Relaxed structures: Cu2ZnSiTe4

Biaxial strain was applied to Cu2ZnSiTe4 in the (001) plane. Positive strain is tensile. The atoms and the rest of the lattice relaxed, so that the only stress is the imposed one.

Cu2ZnSiTe4 (I-42m), relaxed in HSE06 (VASP):
{"group": "I-42m", "cell": {"a": 5.987, "c": 11.96}, "sites": [["Cu", "4d", 0, 0.5, 0.25], ["Si", "2b", 0, 0, 0.5], ["Te", "8i", 0.2395, 0.2395, 0.6279], ["Zn", "2a", 0, 0, 0]]}

Cu2ZnSiTe4 (I-42m), relaxed in optB88-vdW (SIESTA):
{"group": "I-42m", "cell": {"a": 6.102, "c": 12.095}, "sites": [["Cu", "4d", 0, 0.5, 0.25], ["Si", "2b", 0, 0, 0.5], ["Te", "8i", 0.2422, 0.2422, 0.6297], ["Zn", "2a", 0, 0, 0]]}

Cu2ZnSiTe4 (I-42m), +0.8% biaxial strain in the (001) plane, relaxed in HSE06 (VASP):
{"group": "I-42m", "cell": {"a": 6.041, "c": 11.871}, "sites": [["Cu", "4d", 0, 0.5, 0.25], ["Si", "2b", 0, 0, 0.5], ["Te", "8i", 0.239, 0.239, 0.6282], ["Zn", "2a", 0, 0, 0]]}

Cu2ZnSiTe4 (I-42m), +0.8% biaxial strain in the (001) plane, relaxed in PBEsol (GPAW):
{"group": "I-42m", "cell": {"a": 5.985, "c": 11.669}, "sites": [["Cu", "4d", 0, 0.5, 0.25], ["Si", "2b", 0, 0, 0.5], ["Te", "8i", 0.243, 0.243, 0.631], ["Zn", "2a", 0, 0, 0]]}

Cu2ZnSiTe4 (I-42m), +0.8% biaxial strain in the (001) plane, relaxed in r2SCAN (VASP):
{"group": "I-42m", "cell": {"a": 6.026, "c": 11.795}, "sites": [["Cu", "4d", 0, 0.5, 0.25], ["Si", "2b", 0, 0, 0.5], ["Te", "8i", 0.2414, 0.2414, 0.6298], ["Zn", "2a", 0, 0, 0]]}

Cu2ZnSiTe4 (I-42m), +0.8% biaxial strain in the (001) plane, relaxed in optB88-vdW (SIESTA):
{"group": "I-42m", "cell": {"a": 6.152, "c": 11.978}, "sites": [["Cu", "4d", 0, 0.5, 0.25], ["Si", "2b", 0, 0, 0.5], ["Te", "8i", 0.2418, 0.2418, 0.6301], ["Zn", "2a", 0, 0, 0]]}

Cu2ZnSiTe4 (I-42m), +1.6% biaxial strain in the (001) plane, relaxed in HSE06 (VASP):
{"group": "I-42m", "cell": {"a": 6.089, "c": 11.764}, "sites": [["Cu", "4d", 0, 0.5, 0.25], ["Si", "2b", 0, 0, 0.5], ["Te", "8i", 0.2386, 0.2386, 0.6284], ["Zn", "2a", 0, 0, 0]]}

Cu2ZnSiTe4 (I-42m), +1.6% biaxial strain in the (001) plane, relaxed in PBEsol (GPAW):
{"group": "I-42m", "cell": {"a": 6.032, "c": 11.555}, "sites": [["Cu", "4d", 0, 0.5, 0.25], ["Si", "2b", 0, 0, 0.5], ["Te", "8i", 0.2427, 0.2427, 0.6313], ["Zn", "2a", 0, 0, 0]]}

Cu2ZnSiTe4 (I-42m), +1.6% biaxial strain in the (001) plane, relaxed in r2SCAN (VASP):
{"group": "I-42m", "cell": {"a": 6.074, "c": 11.688}, "sites": [["Cu", "4d", 0, 0.5, 0.25], ["Si", "2b", 0, 0, 0.5], ["Te", "8i", 0.241, 0.241, 0.6301], ["Zn", "2a", 0, 0, 0]]}

Cu2ZnSiTe4 (I-42m), +1.6% biaxial strain in the (001) plane, relaxed in optB88-vdW (SIESTA):
{"group": "I-42m", "cell": {"a": 6.201, "c": 11.856}, "sites": [["Cu", "4d", 0, 0.5, 0.25], ["Si", "2b", 0, 0, 0.5], ["Te", "8i", 0.2415, 0.2415, 0.6304], ["Zn", "2a", 0, 0, 0]]}

Cu2ZnSiTe4 (I-42m), +2.4% biaxial strain in the (001) plane, relaxed in HSE06 (VASP):
{"group": "I-42m", "cell": {"a": 6.137, "c": 11.657}, "sites": [["Cu", "4d", 0, 0.5, 0.25], ["Si", "2b", 0, 0, 0.5], ["Te", "8i", 0.2382, 0.2382, 0.6287], ["Zn", "2a", 0, 0, 0]]}

Cu2ZnSiTe4 (I-42m), +2.4% biaxial strain in the (001) plane, relaxed in PBEsol (GPAW):
{"group": "I-42m", "cell": {"a": 6.08, "c": 11.441}, "sites": [["Cu", "4d", 0, 0.5, 0.25], ["Si", "2b", 0, 0, 0.5], ["Te", "8i", 0.2423, 0.2423, 0.6315], ["Zn", "2a", 0, 0, 0]]}

Cu2ZnSiTe4 (I-42m), +2.4% biaxial strain in the (001) plane, relaxed in r2SCAN (VASP):
{"group": "I-42m", "cell": {"a": 6.121, "c": 11.58}, "sites": [["Cu", "4d", 0, 0.5, 0.25], ["Si", "2b", 0, 0, 0.5], ["Te", "8i", 0.2407, 0.2407, 0.6304], ["Zn", "2a", 0, 0, 0]]}

Cu2ZnSiTe4 (I-42m), +2.4% biaxial strain in the (001) plane, relaxed in optB88-vdW (SIESTA):
{"group": "I-42m", "cell": {"a": 6.249, "c": 11.736}, "sites": [["Cu", "4d", 0, 0.5, 0.25], ["Si", "2b", 0, 0, 0.5], ["Te", "8i", 0.2412, 0.2412, 0.6308], ["Zn", "2a", 0, 0, 0]]}

Cu2ZnSiTe4 (I-42m), +2.4% biaxial strain in the (001) plane, other dimensions held, relaxed in HSE06 (VASP):
{"group": "I-42m", "cell": {"a": 6.137, "c": 11.975}, "sites": [["Cu", "4d", 0, 0.5, 0.25], ["Si", "2b", 0, 0, 0.5], ["Te", "8i", 0.2378, 0.2378, 0.6278], ["Zn", "2a", 0, 0, 0]]}

Cu2ZnSiTe4 (I-42m), +2.4% biaxial strain in the (001) plane, other dimensions held, relaxed in PBEsol (GPAW):
{"group": "I-42m", "cell": {"a": 6.08, "c": 11.781}, "sites": [["Cu", "4d", 0, 0.5, 0.25], ["Si", "2b", 0, 0, 0.5], ["Te", "8i", 0.242, 0.242, 0.631], ["Zn", "2a", 0, 0, 0]]}

Cu2ZnSiTe4 (I-42m), +2.4% biaxial strain in the (001) plane, other dimensions held, relaxed in r2SCAN (VASP):
{"group": "I-42m", "cell": {"a": 6.121, "c": 11.905}, "sites": [["Cu", "4d", 0, 0.5, 0.25], ["Si", "2b", 0, 0, 0.5], ["Te", "8i", 0.2404, 0.2404, 0.6297], ["Zn", "2a", 0, 0, 0]]}

Cu2ZnSiTe4 (I-42m), +2.4% biaxial strain in the (001) plane, other dimensions held, relaxed in optB88-vdW (SIESTA):
{"group": "I-42m", "cell": {"a": 6.249, "c": 12.096}, "sites": [["Cu", "4d", 0, 0.5, 0.25], ["Si", "2b", 0, 0, 0.5], ["Te", "8i", 0.241, 0.241, 0.6301], ["Zn", "2a", 0, 0, 0]]}
